Relaxed structures: TiSnS4

Biaxial strain was applied to TiSnS4 in the (0001) plane. Positive strain is tensile. The atoms and the rest of the lattice relaxed, so that the only stress is the imposed one.

TiSnS4 (P3m1), relaxed in rVV10 (our DFT code):
{"group": "P3m1", "cell": {"a": 3.602, "c": 11.696}, "sites": [["S", "1a", 0, 0, 0.7545], ["S", "1b", "1/3", "2/3", 0.0107], ["S", "1b", "1/3", "2/3", 0.492], ["S", "1c", "2/3", "1/3", 0.2425], ["Sn", "1c", "2/3", "1/3", 0.6234], ["Ti", "1a", 0, 0, 0.1269]]}

TiSnS4 (P3m1), relaxed in r2SCAN+rVV10 (our DFT code):
{"group": "P3m1", "cell": {"a": 3.548, "c": 11.812}, "sites": [["S", "1a", 0, 0, 0.7504], ["S", "1b", "1/3", "2/3", 0.0125], ["S", "1b", "1/3", "2/3", 0.4959], ["S", "1c", "2/3", "1/3", 0.241], ["Sn", "1c", "2/3", "1/3", 0.6232], ["Ti", "1a", 0, 0, 0.127]]}

TiSnS4 (P3m1), relaxed in LDA (SIESTA):
{"group": "P3m1", "cell": {"a": 3.512, "c": 11.228}, "sites": [["S", "1a", 0, 0, 0.7595], ["S", "1b", "1/3", "2/3", 0.007], ["S", "1b", "1/3", "2/3", 0.4862], ["S", "1c", "2/3", "1/3", 0.2468], ["Sn", "1c", "2/3", "1/3", 0.6231], ["Ti", "1a", 0, 0, 0.1274]]}

TiSnS4 (P3m1), -1% biaxial strain in the (0001) plane, relaxed in r2SCAN+D3(BJ) (our DFT code):
{"group": "P3m1", "cell": {"a": 3.509, "c": 11.819}, "sites": [["S", "1a", 0, 0, 0.7512], ["S", "1b", "1/3", "2/3", 0.0115], ["S", "1b", "1/3", "2/3", 0.4951], ["S", "1c", "2/3", "1/3", 0.242], ["Sn", "1c", "2/3", "1/3", 0.6232], ["Ti", "1a", 0, 0, 0.127]]}

TiSnS4 (P3m1), -1% biaxial strain in the (0001) plane, relaxed in rVV10 (our DFT code):
{"group": "P3m1", "cell": {"a": 3.566, "c": 11.775}, "sites": [["S", "1a", 0, 0, 0.7546], ["S", "1b", "1/3", "2/3", 0.0102], ["S", "1b", "1/3", "2/3", 0.4919], ["S", "1c", "2/3", "1/3", 0.2431], ["Sn", "1c", "2/3", "1/3", 0.6233], ["Ti", "1a", 0, 0, 0.127]]}

TiSnS4 (P3m1), -1% biaxial strain in the (0001) plane, relaxed in r2SCAN+rVV10 (our DFT code):
{"group": "P3m1", "cell": {"a": 3.512, "c": 11.882}, "sites": [["S", "1a", 0, 0, 0.7506], ["S", "1b", "1/3", "2/3", 0.012], ["S", "1b", "1/3", "2/3", 0.4956], ["S", "1c", "2/3", "1/3", 0.2416], ["Sn", "1c", "2/3", "1/3", 0.6232], ["Ti", "1a", 0, 0, 0.127]]}

TiSnS4 (P3m1), -1% biaxial strain in the (0001) plane, relaxed in LDA (SIESTA):
{"group": "P3m1", "cell": {"a": 3.477, "c": 11.302}, "sites": [["S", "1a", 0, 0, 0.7596], ["S", "1b", "1/3", "2/3", 0.0065], ["S", "1b", "1/3", "2/3", 0.4859], ["S", "1c", "2/3", "1/3", 0.2475], ["Sn", "1c", "2/3", "1/3", 0.623], ["Ti", "1a", 0, 0, 0.1275]]}

TiSnS4 (P3m1), -2% biaxial strain in the (0001) plane, relaxed in r2SCAN+D3(BJ) (our DFT code):
{"group": "P3m1", "cell": {"a": 3.473, "c": 11.882}, "sites": [["S", "1a", 0, 0, 0.7516], ["S", "1b", "1/3", "2/3", 0.0109], ["S", "1b", "1/3", "2/3", 0.4948], ["S", "1c", "2/3", "1/3", 0.2426], ["Sn", "1c", "2/3", "1/3", 0.6232], ["Ti", "1a", 0, 0, 0.127]]}

TiSnS4 (P3m1), -2% biaxial strain in the (0001) plane, relaxed in rVV10 (our DFT code):
{"group": "P3m1", "cell": {"a": 3.53, "c": 11.853}, "sites": [["S", "1a", 0, 0, 0.7547], ["S", "1b", "1/3", "2/3", 0.0097], ["S", "1b", "1/3", "2/3", 0.4917], ["S", "1c", "2/3", "1/3", 0.2436], ["Sn", "1c", "2/3", "1/3", 0.6233], ["Ti", "1a", 0, 0, 0.127]]}

TiSnS4 (P3m1), -2% biaxial strain in the (0001) plane, relaxed in r2SCAN+rVV10 (our DFT code):
{"group": "P3m1", "cell": {"a": 3.477, "c": 11.95}, "sites": [["S", "1a", 0, 0, 0.751], ["S", "1b", "1/3", "2/3", 0.0114], ["S", "1b", "1/3", "2/3", 0.4953], ["S", "1c", "2/3", "1/3", 0.2421], ["Sn", "1c", "2/3", "1/3", 0.6232], ["Ti", "1a", 0, 0, 0.127]]}

TiSnS4 (P3m1), -2% biaxial strain in the (0001) plane, relaxed in LDA (SIESTA):
{"group": "P3m1", "cell": {"a": 3.442, "c": 11.381}, "sites": [["S", "1a", 0, 0, 0.7596], ["S", "1b", "1/3", "2/3", 0.0061], ["S", "1b", "1/3", "2/3", 0.4857], ["S", "1c", "2/3", "1/3", 0.2481], ["Sn", "1c", "2/3", "1/3", 0.6229], ["Ti", "1a", 0, 0, 0.1276]]}

TiSnS4 (P3m1), -3% biaxial strain in the (0001) plane, relaxed in r2SCAN+D3(BJ) (our DFT code):
{"group": "P3m1", "cell": {"a": 3.438, "c": 11.943}, "sites": [["S", "1a", 0, 0, 0.752], ["S", "1b", "1/3", "2/3", 0.0102], ["S", "1b", "1/3", "2/3", 0.4945], ["S", "1c", "2/3", "1/3", 0.2431], ["Sn", "1c", "2/3", "1/3", 0.6233], ["Ti", "1a", 0, 0, 0.1269]]}

TiSnS4 (P3m1), -3% biaxial strain in the (0001) plane, relaxed in rVV10 (our DFT code):
{"group": "P3m1", "cell": {"a": 3.493, "c": 11.929}, "sites": [["S", "1a", 0, 0, 0.7549], ["S", "1b", "1/3", "2/3", 0.0092], ["S", "1b", "1/3", "2/3", 0.4916], ["S", "1c", "2/3", "1/3", 0.2441], ["Sn", "1c", "2/3", "1/3", 0.6233], ["Ti", "1a", 0, 0, 0.127]]}

TiSnS4 (P3m1), -3% biaxial strain in the (0001) plane, relaxed in r2SCAN+rVV10 (our DFT code):
{"group": "P3m1", "cell": {"a": 3.441, "c": 12.015}, "sites": [["S", "1a", 0, 0, 0.7513], ["S", "1b", "1/3", "2/3", 0.0107], ["S", "1b", "1/3", "2/3", 0.4951], ["S", "1c", "2/3", "1/3", 0.2427], ["Sn", "1c", "2/3", "1/3", 0.6232], ["Ti", "1a", 0, 0, 0.127]]}

TiSnS4 (P3m1), -3% biaxial strain in the (0001) plane, relaxed in LDA (SIESTA):
{"group": "P3m1", "cell": {"a": 3.407, "c": 11.449}, "sites": [["S", "1a", 0, 0, 0.7601], ["S", "1b", "1/3", "2/3", 0.0051], ["S", "1b", "1/3", "2/3", 0.4855], ["S", "1c", "2/3", "1/3", 0.2488], ["Sn", "1c", "2/3", "1/3", 0.623], ["Ti", "1a", 0, 0, 0.1275]]}

TiSnS4 (P3m1), -3% biaxial strain in the (0001) plane, other dimensions held, relaxed in r2SCAN+D3(BJ) (our DFT code):
{"group": "P3m1", "cell": {"a": 3.438, "c": 11.752}, "sites": [["S", "1a", 0, 0, 0.7538], ["S", "1b", "1/3", "2/3", 0.0085], ["S", "1b", "1/3", "2/3", 0.4926], ["S", "1c", "2/3", "1/3", 0.2448], ["Sn", "1c", "2/3", "1/3", 0.6233], ["Ti", "1a", 0, 0, 0.127]]}

TiSnS4 (P3m1), -3% biaxial strain in the (0001) plane, other dimensions held, relaxed in rVV10 (our DFT code):
{"group": "P3m1", "cell": {"a": 3.493, "c": 11.696}, "sites": [["S", "1a", 0, 0, 0.7572], ["S", "1b", "1/3", "2/3", 0.0071], ["S", "1b", "1/3", "2/3", 0.4894], ["S", "1c", "2/3", "1/3", 0.2459], ["Sn", "1c", "2/3", "1/3", 0.6234], ["Ti", "1a", 0, 0, 0.1269]]}

TiSnS4 (P3m1), -3% biaxial strain in the (0001) plane, other dimensions held, relaxed in r2SCAN+rVV10 (our DFT code):
{"group": "P3m1", "cell": {"a": 3.441, "c": 11.811}, "sites": [["S", "1a", 0, 0, 0.7533], ["S", "1b", "1/3", "2/3", 0.0089], ["S", "1b", "1/3", "2/3", 0.4931], ["S", "1c", "2/3", "1/3", 0.2444], ["Sn", "1c", "2/3", "1/3", 0.6233], ["Ti", "1a", 0, 0, 0.127]]}

TiSnS4 (P3m1), -3% biaxial strain in the (0001) plane, other dimensions held, relaxed in LDA (SIESTA):
{"group": "P3m1", "cell": {"a": 3.407, "c": 11.228}, "sites": [["S", "1a", 0, 0, 0.7626], ["S", "1b", "1/3", "2/3", 0.003], ["S", "1b", "1/3", "2/3", 0.4832], ["S", "1c", "2/3", "1/3", 0.2507], ["Sn", "1c", "2/3", "1/3", 0.6232], ["Ti", "1a", 0, 0, 0.1274]]}
